Trigonal Ti6Ta2Mo from first principles

The starting structure is a calculated one from the Alexandria database (agm005766142).

PBEsol: plane-wave DFT (our DFT code), gave the structure
HSE06: hybrid DFT (our DFT code), at the PBEsol geometry
PET-OMat-S: machine-learned potential, relaxed for itself

Computing times, on virtual CPUs of a shared AMD EPYC server
Method | k-points | One run
PBEsol (our DFT code) | 5×5×12 | 44 s on 1 CPU
r2SCAN (VASP) | 5×5×12 | not given
HSE06 (our DFT code) | 5×5×11 | 58 s on 6 CPUs
HISS (our DFT code) | 5×5×11 | 52 s on 6 CPUs
PET-OMat-S | n/a | under 1 s on 1 CPU
One run is the wall time to compute the 9-atom cell from scratch, at fixed geometry with those k-points, plus any analysis of its bands, orbitals and charges, which differs between methods.

HSE06 tends to make a metal's bands too wide and its moments too large, so a GGA is often nearer to measurement. The density of states is a broadened average over interpolated bands, and can be 20% or more from the value at the Fermi level itself.

The crystal is trigonal (P-3). Its primitive cell in JSON:
{"lattice_angstrom": [[7.8404, 0.0, 0.0], [-3.9202, 6.79, 0.0], [0.0, 0.0, 2.8093]], "species": ["Ti", "Ti", "Ti", "Ti", "Ti", "Ti", "Mo", "Ta", "Ta"], "fractional": [[0.6737, 0.9921, 0.7238], [0.3263, 0.0079, 0.2762], [0.3184, 0.3263, 0.7238], [0.6816, 0.6737, 0.2762], [0.0079, 0.6816, 0.7238], [0.9921, 0.3184, 0.2762], [0.0, 0.0, 0.0], [0.3333, 0.6667, 0.1858], [0.6667, 0.3333, 0.8142]]}

Property | PBEsol | HSE06 | PET-OMat-S
Formation energy (eV/atom) | 0.012 | n/a | 0.007
Volume per atom (Å³) | 16.62 | n/a | 17.17
Bulk modulus (GPa) | 143 | n/a | 129
Density of states at E_F (states/eV per atom) | 1.12 | 0.57 | n/a
Shear modulus (GPa) | 42 | n/a | 36
Debye temperature from elasticity (K) | 297 | n/a | 277

It has no band gap in PBEsol, and the states at the Fermi level are mainly Ti d. It has none in HSE06 or HISS either.

At 0 K, PBEsol finds no imaginary vibration at the zone centre.